Relaxed structures: CoCuSn6

Films of CoCuSn6 with (10-10) faces were cut to different thicknesses. Each has the bulk's composition, and bare surfaces. The in-plane lattice was held at the bulk's, and all atoms relaxed.

The (10-10) surface of CoCuSn6 (R-3), 3.5 Å film, relaxed in PBEsol:
16
Lattice="17.0053 0 0 0 6.0607 0 0 0 15.1575" pbc="T T F"
Sn 16.126 2.288 6.235
Sn 0.603 5.228 6.155
Sn 3.076 1.257 6.646
Sn 13.794 4.478 7.03
Sn 7.104 4.776 7.296
Co 5.07 0.013 7.432
Sn 11.038 0.866 7.405
Cu 1.363 2.976 7.467
Cu 15.642 0.054 7.691
Co 11.935 3.018 7.725
Sn 5.967 2.164 7.753
Sn 9.901 4.315 7.862
Sn 3.212 4.613 8.127
Sn 13.929 1.774 8.512
Sn 0.88 0.743 8.922
Sn 16.403 3.863 9.003

The (10-10) surface of CoCuSn6 (R-3), 3.5 Å film, relaxed in r2SCAN:
16
Lattice="17.192 0 0 0 6.0998 0 0 0 15.1575" pbc="T T F"
Sn 16.341 2.31 6.221
Sn 0.638 5.267 6.164
Sn 3.173 1.296 6.737
Sn 14.009 4.436 6.957
Sn 7.172 4.725 7.324
Sn 11.027 0.995 7.355
Cu 1.39 2.996 7.497
Co 5.144 6.071 7.492
Cu 15.802 0.054 7.66
Co 12.048 3.079 7.665
Sn 6.165 2.055 7.802
Sn 10.02 4.425 7.833
Sn 3.183 4.714 8.2
Sn 14.019 1.754 8.42
Sn 0.851 0.74 8.937
Sn 16.554 3.883 8.993

The (10-10) surface of CoCuSn6 (R-3), 5.3 Å film, relaxed in PBEsol:
24
Lattice="17.0053 0 0 0 6.0607 0 0 0 16.9096" pbc="T T F"
Sn 12.695 5.842 6.239
Sn 15.722 0.24 6.281
Sn 4.211 1.357 6.801
Sn 0.215 3.437 6.791
Sn 10.971 2.658 6.894
Sn 14.134 2.952 6.972
Sn 7.754 5.504 7.133
Sn 4.392 3.96 8.166
Cu 2.126 2.296 8.3
Sn 10.48 0.051 8.398
Co 12.343 4.285 8.409
Co 5.668 0 8.455
Cu 14.171 0 8.455
Co 15.999 1.776 8.501
Sn 0.857 6.01 8.512
Cu 9.211 3.765 8.61
Sn 6.945 2.101 8.744
Sn 3.583 0.556 9.776
Sn 14.208 3.109 9.938
Sn 0.366 3.403 10.016
Sn 11.122 2.624 10.118
Sn 7.126 4.704 10.109
Sn 12.62 5.821 10.629
Sn 15.647 0.219 10.671

The (10-10) surface of CoCuSn6 (R-3), 7.0 Å film, relaxed in PBEsol:
32
Lattice="17.0053 0 0 0 6.0607 0 0 0 18.6616" pbc="T T F"
Sn 13.102 1.633 6.193
Sn 9.91 1.591 6.617
Sn 15.726 3.103 6.871
Sn 1.451 4.153 7.113
Sn 13.275 4.767 7.115
Sn 4.205 1.433 7.275
Co 11.591 3.046 7.941
Sn 7.147 1.66 7.969
Cu 15.19 0.838 8.095
Sn 4.402 4.461 8.145
Sn 0.887 0.755 8.173
Sn 10.169 5.097 8.285
Sn 12.769 1.113 9.112
Cu 2.524 2.694 9.059
Sn 7.426 4.493 9.079
Co 16.994 2.855 9.207
Co 5.68 0.175 9.455
Cu 3.144 0.337 9.602
Sn 9.905 1.917 9.55
Sn 15.248 4.598 9.583
Sn 12.505 3.994 10.377
Sn 4.782 2.276 10.489
Sn 1.266 4.63 10.517
Cu 7.484 2.192 10.567
Sn 15.527 1.371 10.693
Co 11.083 6.045 10.721
Sn 1.464 1.597 11.386
Sn 9.398 4.324 11.547
Sn 4.217 4.938 11.548
Sn 6.947 5.988 11.791
Sn 12.764 1.44 12.045
Sn 9.572 1.397 12.469

The (10-10) surface of CoCuSn6 (R-3), 7.0 Å film, relaxed in r2SCAN:
32
Lattice="17.192 0 0 0 6.0998 0 0 0 18.6616" pbc="T T F"
Sn 13.257 1.616 6.213
Sn 9.992 1.564 6.6
Sn 15.873 3.168 6.836
Sn 1.429 4.212 7.085
Sn 13.405 4.776 7.15
Sn 4.284 1.44 7.282
Co 11.682 3.05 7.922
Sn 7.216 1.663 7.955
Cu 15.377 0.925 8.132
Sn 0.915 0.769 8.19
Sn 4.415 4.518 8.182
Sn 10.249 5.099 8.297
Cu 2.539 2.697 9.003
Sn 12.91 1.161 9.132
Sn 7.493 4.504 9.082
Co 17.161 2.877 9.166
Co 5.762 0.173 9.496
Sn 10.013 1.889 9.53
Sn 15.43 4.646 9.58
Cu 3.191 0.353 9.659
Sn 12.673 4.051 10.365
Cu 7.545 2.125 10.53
Sn 4.816 2.281 10.471
Sn 1.316 4.631 10.479
Co 11.24 0 10.74
Sn 15.706 1.386 10.706
Sn 1.446 1.61 11.379
Sn 9.518 4.374 11.512
Sn 4.302 4.937 11.576
Sn 7.049 5.982 11.826
Sn 12.93 1.486 12.061
Sn 9.665 1.434 12.448

The (10-10) surface of CoCuSn6 (R-3), 8.8 Å film, relaxed in PBEsol:
40
Lattice="17.0053 0 0 0 6.0607 0 0 0 20.4137" pbc="T T F"
Sn 15.588 5.82 6.042
Co 11.604 2.462 6.632
Sn 12.587 4.78 6.636
Sn 1.488 5.577 6.982
Sn 10.057 0.558 7.088
Sn 13.836 1.79 7.224
Sn 7.482 4.74 7.229
Sn 3.88 1.3 7.253
Sn 16.199 3.6 7.863
Sn 7.269 1.831 8.102
Cu 1.836 3.216 8.104
Sn 10.369 3.477 8.475
Cu 14.379 5.51 8.541
Co 5.675 6.037 8.471
Sn 4.322 4.009 8.56
Sn 1.278 1.048 9.542
Sn 14.976 1.612 9.964
Sn 9.838 0.696 10.059
Sn 12.464 4.748 10.111
Co 0 3.03 10.207
Cu 8.503 3.03 10.207
Sn 4.542 1.312 10.303
Sn 2.029 4.449 10.45
Sn 7.168 5.364 10.355
Sn 15.727 5.013 10.872
Co 11.33 0.024 11.943
Cu 2.627 0.551 11.873
Sn 12.683 2.052 11.854
Sn 6.637 2.584 11.938
Cu 15.17 2.845 12.31
Sn 9.737 4.23 12.312
Sn 0.807 2.46 12.551
Sn 9.523 1.321 13.185
Sn 3.169 4.271 13.19
Sn 13.126 4.761 13.161
Sn 6.948 5.502 13.326
Sn 15.517 0.484 13.432
Sn 4.418 1.28 13.778
Co 5.401 3.598 13.781
Sn 1.417 0.24 14.372

The (10-10) surface of CoCuSn6 (R-3), 8.8 Å film, relaxed in r2SCAN:
40
Lattice="17.192 0 0 0 6.0998 0 0 0 20.4137" pbc="T T F"
Sn 15.737 5.863 6.012
Sn 12.688 4.816 6.638
Co 11.755 2.465 6.657
Sn 1.505 5.767 6.921
Sn 10.173 0.55 7.071
Sn 4.099 1.256 7.156
Sn 14.025 1.82 7.206
Sn 7.525 4.58 7.245
Sn 16.31 3.7 7.883
Sn 7.44 1.643 8.057
Cu 1.707 3.456 8.149
Sn 10.526 3.495 8.506
Sn 4.249 4.002 8.472
Cu 14.462 5.552 8.548
Co 5.76 5.951 8.462
Sn 1.405 1.143 9.508
Sn 15.219 1.552 9.915
Sn 9.938 0.734 10.051
Sn 4.63 1.284 10.237
Co 0 3.05 10.207
Cu 8.596 3.05 10.207
Sn 12.562 4.816 10.176
Sn 7.254 5.365 10.363
Sn 1.973 4.548 10.499
Sn 15.787 4.957 10.905
Cu 2.73 0.547 11.866
Sn 12.943 2.098 11.942
Sn 6.666 2.605 11.907
Co 11.432 0.149 11.952
Cu 15.485 2.644 12.264
Sn 9.752 4.457 12.357
Sn 0.882 2.4 12.531
Sn 9.667 1.52 13.168
Sn 3.167 4.279 13.208
Sn 13.093 4.844 13.258
Sn 7.019 5.55 13.342
Sn 15.687 0.333 13.493
Sn 4.504 1.284 13.776
Co 5.437 3.634 13.757
Sn 1.455 0.237 14.402
